Relaxed structures: CaAlSi

Films of CaAlSi were cut with (100) or (110) faces. Each has the bulk's composition, and bare surfaces. Indices refer to the conventional cell of the ordered crystal (I41md). The in-plane lattice was held at the bulk's, and all atoms relaxed.

The (100) surface of CaAlSi (I41md), 12.6 Å film, relaxed in r2SCAN:
36
Lattice="14.6443 0 0 0 4.2458 0 0 0 23.5067" pbc="T T F"
Al 4.874 0 6.172
Al 1.195 2.123 6.25
Si 2.415 0 6.461
Ca 11.315 0 6.452
Si 13.392 2.123 6.453
Ca 7.151 2.123 6.616
Si 9.772 2.123 8.272
Ca 0.036 0 8.55
Si 6.027 0 8.496
Ca 3.624 2.123 8.512
Al 12.27 2.123 8.571
Al 8.508 0 8.777
Si 2.446 0 10.704
Al 4.869 0 10.663
Ca 11.041 0 10.674
Ca 7.232 2.123 10.652
Si 13.421 2.123 10.734
Al 1.201 2.123 10.963
Al 8.523 0 12.544
Si 6.099 0 12.773
Ca 3.719 2.123 12.832
Si 9.768 2.123 12.802
Al 12.191 2.123 12.844
Ca 14.554 0 12.855
Al 1.186 2.123 14.73
Al 4.948 0 14.936
Ca 10.946 0 14.995
Ca 7.358 2.123 14.957
Si 13.349 2.123 15.011
Si 2.45 0 15.234
Ca 14.473 0 16.891
Si 9.737 2.123 17.046
Si 6.07 0 17.054
Ca 3.993 2.123 17.055
Al 8.517 0 17.257
Al 12.196 2.123 17.334

The (100) surface of CaAlSi (I41md), 12.6 Å film, relaxed in PBEsol:
36
Lattice="14.6095 0 0 0 4.2027 0 0 0 23.5067" pbc="T T F"
Al 4.867 0 6.226
Al 1.18 2.101 6.349
Ca 11.234 0 6.525
Si 13.336 2.101 6.45
Si 2.418 0 6.593
Ca 7.152 2.101 6.694
Si 9.753 2.101 8.328
Si 6.018 0 8.528
Ca 0.035 0 8.621
Ca 3.621 2.101 8.575
Al 12.241 2.101 8.596
Al 8.489 0 8.845
Si 2.45 0 10.734
Al 4.863 0 10.682
Ca 11.032 0 10.678
Ca 7.197 2.101 10.669
Si 13.406 2.101 10.735
Al 1.21 2.101 10.999
Al 8.515 0 12.508
Si 6.101 0 12.772
Ca 14.502 0 12.838
Ca 3.727 2.101 12.829
Si 9.755 2.101 12.773
Al 12.167 2.101 12.825
Al 1.185 2.101 14.662
Al 4.937 0 14.911
Ca 10.926 0 14.932
Ca 7.34 2.101 14.886
Si 13.323 2.101 14.978
Si 2.448 0 15.178
Ca 14.457 0 16.813
Si 9.722 2.101 16.914
Ca 3.929 2.101 16.981
Si 6.032 0 17.056
Al 8.485 0 17.157
Al 12.172 2.101 17.281

The (110) surface of CaAlSi (I41md), 13.4 Å film, relaxed in r2SCAN:
27
Lattice="7.9137 -0.0217 0 -2.2627 5.5618 0 0 0 24.8869" pbc="T T F"
Si 1.101 0.469 6.5
Ca -1.034 2.623 6.474
Al 4.666 4.818 6.695
Al 0.561 5.101 7.849
Si 5.122 0.432 7.866
Ca 2.752 2.715 7.887
Al 5.629 2.33 9.378
Si 0 3.255 9.424
Ca 0.037 0.039 9.535
Ca 3.96 0.041 10.882
Si 3.948 3.225 10.941
Al 1.657 2.437 11.068
Si 1.13 0.46 12.443
Ca 6.727 2.737 12.443
Al 4.515 5.078 12.443
Al 0.625 4.974 13.819
Si 5.078 0.447 13.946
Ca 2.864 2.735 14.005
Ca -2.209 5.559 15.352
Al 5.657 2.262 15.509
Si 0.01 3.231 15.462
Al 1.7 2.301 17.038
Si 3.969 3.266 17.021
Ca 1.603 5.539 17
Al 4.442 5.37 18.192
Si 1.116 0.433 18.387
Ca -1.172 2.961 18.413

The (110) surface of CaAlSi (I41md), 13.4 Å film, relaxed in PBEsol:
27
Lattice="7.8861 0 0 -2.2397 5.5053 0 0 0 24.8869" pbc="T T F"
Si 1.089 0.477 6.533
Ca -0.988 2.547 6.519
Al 4.727 4.693 6.899
Si 5.108 0.432 7.913
Al 0.568 5.065 7.895
Ca 2.692 2.702 7.976
Al 5.56 2.45 9.289
Si -0.016 3.261 9.474
Ca 0.043 0.131 9.608
Ca 3.953 0.125 10.864
Si 3.927 3.22 10.954
Al 1.611 2.527 11.189
Si 1.136 0.462 12.443
Ca 6.653 2.706 12.443
Al 4.515 5.045 12.443
Al 0.678 4.821 13.698
Si 5.06 0.435 13.933
Ca 2.918 2.669 14.023
Ca -2.117 5.442 15.279
Si 0.025 3.16 15.413
Al 5.691 2.127 15.598
Ca 1.574 5.45 16.911
Al 1.703 2.276 16.992
Si 3.959 3.257 16.974
Al 4.421 5.445 17.988
Si 1.113 0.418 18.354
Ca -1.169 2.992 18.368
